Relaxed structures: Co2ZrSi2

In Co2ZrSi2, one Co atom in 10 was replaced by Zn, Ga or Pd. All runs used one cell of 25 atoms, in which the atoms and the lattice relaxed.

Co2ZrSi2 (I4/mmm), relaxed in N12 (VASP):
{"group": "I4/mmm", "cell": {"a": 3.707, "c": 9.573}, "sites": [["Co", "4d", 0, 0.5, 0.25], ["Si", "4e", 0, 0, 0.3784], ["Zr", "2a", 0, 0, 0]]}

Zn substituting for Co in Co2ZrSi2 (I4/mmm), 1 in 10, relaxed in r2SCAN (our DFT code):
{"group": "I-4", "cell": {"a": 8.345, "c": 9.674}, "sites": [["Co", "2d", 0, 0.5, 0.75], ["Co", "8g", 0.0987, 0.2014, 0.2524], ["Co", "8g", 0.1009, 0.2004, 0.7477], ["Si", "4e", 0, 0, 0.377], ["Si", "8g", 0.0997, 0.7023, 0.8744], ["Si", "8g", 0.1038, 0.7094, 0.1163], ["Zn", "2c", 0, 0.5, 0.25], ["Zr", "2a", 0, 0, 0], ["Zr", "8g", 0.0989, 0.6994, 0.5032]]}

Zn substituting for Co in Co2ZrSi2 (I4/mmm), 1 in 10, relaxed in PBEsol (our DFT code):
{"group": "I-4", "cell": {"a": 8.308, "c": 9.654}, "sites": [["Co", "2d", 0, 0.5, 0.75], ["Co", "8g", 0.0984, 0.2018, 0.2525], ["Co", "8g", 0.1009, 0.2004, 0.7475], ["Si", "4e", 0, 0, 0.3775], ["Si", "8g", 0.0995, 0.7025, 0.8747], ["Si", "8g", 0.1038, 0.7095, 0.1157], ["Zn", "2c", 0, 0.5, 0.25], ["Zr", "2a", 0, 0, 0], ["Zr", "8g", 0.099, 0.6996, 0.5032]]}

Zn substituting for Co in Co2ZrSi2 (I4/mmm), 1 in 10, relaxed in N12 (VASP):
{"group": "I-4", "cell": {"a": 8.313, "c": 9.653}, "sites": [["Co", "2d", 0, 0.5, 0.75], ["Co", "8g", 0.0981, 0.2023, 0.2524], ["Co", "8g", 0.1009, 0.2003, 0.7476], ["Si", "4e", 0, 0, 0.3781], ["Si", "8g", 0.0997, 0.7025, 0.8751], ["Si", "8g", 0.1041, 0.7097, 0.1144], ["Zn", "2c", 0, 0.5, 0.25], ["Zr", "2a", 0, 0, 0], ["Zr", "8g", 0.0991, 0.6997, 0.5032]]}

Zn substituting for Co in Co2ZrSi2 (I4/mmm), 1 in 10, relaxed in HSE06 (our DFT code):
{"group": "I-4", "cell": {"a": 8.318, "c": 9.626}, "sites": [["Co", "2d", 0, 0.5, 0.75], ["Co", "8g", 0.0994, 0.2009, 0.2525], ["Co", "8g", 0.1011, 0.2005, 0.7474], ["Si", "4e", 0, 0, 0.3757], ["Si", "8g", 0.0994, 0.7023, 0.8733], ["Si", "8g", 0.1039, 0.7106, 0.1167], ["Zn", "2c", 0, 0.5, 0.25], ["Zr", "2a", 0, 0, 0], ["Zr", "8g", 0.0988, 0.6997, 0.5035]]}

Ga substituting for Co in Co2ZrSi2 (I4/mmm), 1 in 10, relaxed in r2SCAN (our DFT code):
{"group": "I-4", "cell": {"a": 8.334, "c": 9.72}, "sites": [["Co", "2d", 0, 0.5, 0.75], ["Co", "8g", 0.0977, 0.2038, 0.2527], ["Co", "8g", 0.1008, 0.2, 0.7473], ["Ga", "2c", 0, 0.5, 0.25], ["Si", "4e", 0, 0, 0.3773], ["Si", "8g", 0.1, 0.703, 0.8733], ["Si", "8g", 0.1051, 0.7121, 0.1137], ["Zr", "2a", 0, 0, 0], ["Zr", "8g", 0.0983, 0.6989, 0.5039]]}

Ga substituting for Co in Co2ZrSi2 (I4/mmm), 1 in 10, relaxed in PBEsol (our DFT code):
{"group": "I-4", "cell": {"a": 8.3, "c": 9.698}, "sites": [["Co", "2d", 0, 0.5, 0.75], ["Co", "8g", 0.0973, 0.2043, 0.2529], ["Co", "8g", 0.1009, 0.2, 0.747], ["Ga", "2c", 0, 0.5, 0.25], ["Si", "4e", 0, 0, 0.3777], ["Si", "8g", 0.0998, 0.7033, 0.8734], ["Si", "8g", 0.1052, 0.7124, 0.113], ["Zr", "2a", 0, 0, 0], ["Zr", "8g", 0.0983, 0.699, 0.5039]]}

Ga substituting for Co in Co2ZrSi2 (I4/mmm), 1 in 10, relaxed in N12 (VASP):
{"group": "I-4", "cell": {"a": 8.304, "c": 9.695}, "sites": [["Co", "2d", 0, 0.5, 0.75], ["Co", "8g", 0.0969, 0.205, 0.2526], ["Co", "8g", 0.1007, 0.1999, 0.7472], ["Ga", "2c", 0, 0.5, 0.25], ["Si", "4e", 0, 0, 0.3783], ["Si", "8g", 0.1, 0.7032, 0.8739], ["Si", "8g", 0.1054, 0.7122, 0.1119], ["Zr", "2a", 0, 0, 0], ["Zr", "8g", 0.0985, 0.6993, 0.504]]}

Ga substituting for Co in Co2ZrSi2 (I4/mmm), 1 in 10, relaxed in HSE06 (our DFT code):
{"group": "I-4", "cell": {"a": 8.299, "c": 9.681}, "sites": [["Co", "2d", 0, 0.5, 0.75], ["Co", "8g", 0.0985, 0.2036, 0.2527], ["Co", "8g", 0.101, 0.2, 0.7472], ["Ga", "2c", 0, 0.5, 0.25], ["Si", "4e", 0, 0, 0.3763], ["Si", "8g", 0.0997, 0.7028, 0.8724], ["Si", "8g", 0.1052, 0.7132, 0.1139], ["Zr", "2a", 0, 0, 0], ["Zr", "8g", 0.0982, 0.6991, 0.5042]]}

Pd substituting for Co in Co2ZrSi2 (I4/mmm), 1 in 10, relaxed in r2SCAN (our DFT code):
{"group": "I-4", "cell": {"a": 8.347, "c": 9.702}, "sites": [["Co", "2d", 0, 0.5, 0.75], ["Co", "8g", 0.0986, 0.2003, 0.7485], ["Co", "8g", 0.1004, 0.1989, 0.251], ["Pd", "2c", 0, 0.5, 0.25], ["Si", "4e", 0, 0, 0.378], ["Si", "8g", 0.1002, 0.7001, 0.8762], ["Si", "8g", 0.1042, 0.7099, 0.1176], ["Zr", "2a", 0, 0, 0], ["Zr", "8g", 0.0995, 0.701, 0.5027]]}

Pd substituting for Co in Co2ZrSi2 (I4/mmm), 1 in 10, relaxed in PBEsol (our DFT code):
{"group": "I-4", "cell": {"a": 8.315, "c": 9.672}, "sites": [["Co", "2d", 0, 0.5, 0.75], ["Co", "8g", 0.0985, 0.2004, 0.7483], ["Co", "8g", 0.1003, 0.1991, 0.2511], ["Pd", "2c", 0, 0.5, 0.25], ["Si", "4e", 0, 0, 0.3784], ["Si", "8g", 0.1001, 0.7002, 0.8766], ["Si", "8g", 0.1043, 0.71, 0.1175], ["Zr", "2a", 0, 0, 0], ["Zr", "8g", 0.0994, 0.7007, 0.5024]]}

Pd substituting for Co in Co2ZrSi2 (I4/mmm), 1 in 10, relaxed in N12 (VASP):
{"group": "I-4", "cell": {"a": 8.324, "c": 9.657}, "sites": [["Co", "2d", 0, 0.5, 0.75], ["Co", "8g", 0.0986, 0.2003, 0.7483], ["Co", "8g", 0.1003, 0.199, 0.2509], ["Pd", "2c", 0, 0.5, 0.25], ["Si", "4e", 0, 0, 0.379], ["Si", "8g", 0.1001, 0.7, 0.8772], ["Si", "8g", 0.1045, 0.7101, 0.1168], ["Zr", "2a", 0, 0, 0], ["Zr", "8g", 0.0994, 0.7006, 0.5021]]}

Pd substituting for Co in Co2ZrSi2 (I4/mmm), 1 in 10, relaxed in HSE06 (our DFT code):
{"group": "I-4", "cell": {"a": 8.319, "c": 9.644}, "sites": [["Co", "2d", 0, 0.5, 0.75], ["Co", "8g", 0.0984, 0.2002, 0.7485], ["Co", "8g", 0.1005, 0.199, 0.251], ["Pd", "2c", 0, 0.5, 0.25], ["Si", "4e", 0, 0, 0.3767], ["Si", "8g", 0.1002, 0.6999, 0.8749], ["Si", "8g", 0.1043, 0.7104, 0.1184], ["Zr", "2a", 0, 0, 0], ["Zr", "8g", 0.0994, 0.7009, 0.5025]]}
